Tetragonal Sr3CaAg8Al8 from first principles

Sr3CaAg8Al8 was derived from SrZn2Sn2 (P21/m) by replacing Zn by Ag, then replacing Sn by Al, then replacing 25% of the Sr by Ca in an ordered pattern.

The geometry is from r2SCAN (our DFT code, 500 eV cutoff) under symmetry constraints. Values from the hybrid HSE06 (our DFT code), PBEsol (our DFT code) and the machine-learned potential PET-MAD-S 1.6 follow a separate relaxation.

Computing times, on virtual CPUs of a shared AMD EPYC server
Method | k-points | One run
r2SCAN (our DFT code) | 5×5×5 | 2.7 min on 1 CPU
r2SCAN (VASP) | 5×5×5 | not given
PBEsol (our DFT code) | 5×5×5 | 84 s on 1 CPU
r2SCAN (our DFT code, second run) | 5×5×5 | 1.7 min on 1 CPU
HISS (our DFT code) | 5×5×5 | 67 s on 16 CPUs
HSE06 (our DFT code) | 5×5×5 | 59 s on 16 CPUs
PET-MAD-S 1.6 | n/a | under 1 s on 1 CPU
One run is the wall time to compute the 20-atom cell from scratch, at fixed geometry with those k-points, plus any analysis of its bands, orbitals and charges, which differs between methods.

HSE06 tends to make a metal's bands too wide and its moments too large, so a GGA is often nearer to measurement. The density of states is a broadened average over interpolated bands, and can be 20% or more from the value at the Fermi level itself.

data_Sr3CaAg8Al8
_symmetry_space_group_name_H-M 'I4mm'
_symmetry_Int_Tables_number 107
_cell_length_a 6.279
_cell_length_b 6.279
_cell_length_c 21.974
_cell_angle_alpha 90
_cell_angle_beta 90
_cell_angle_gamma 90
loop_
_atom_site_label
_atom_site_fract_x
_atom_site_fract_y
_atom_site_fract_z
Ag1 0 0 0.5706
Ag2 0 0 0.0623
Ag3 0 0.5 0.4325
Ag4 0.2447 0.2447 0.2512
Ca1 0 0 0.374
Sr1 0 0 0.8754
Sr2 0 0.5 0.1248
Al1 0 0 0.6915
Al2 0 0 0.1844
Al3 0 0.5 0.3137
Al4 0.2419 0.2419 0.4988

Formation energy (eV/atom): r2SCAN gives −0.253, HSE06 gives −0.222, PBEsol gives −0.269, PET-MAD-S 1.6 gives −0.254
Volume per atom (Å³): r2SCAN gives 21.66, HSE06 gives 21.99, PBEsol gives 21.09, PET-MAD-S 1.6 gives 21.73
Bulk modulus (GPa): PET-MAD-S 1.6 gives 60
Density of states within 0.4 eV of E_F (states/eV per atom): r2SCAN gives 0.49, HSE06 gives 0.44, PBEsol gives 0.51

It has no band gap in r2SCAN. It has none in HISS or HSE06 either.

At 0 K, PET-MAD-S 1.6 finds no imaginary vibration in a supercell of 80 atoms.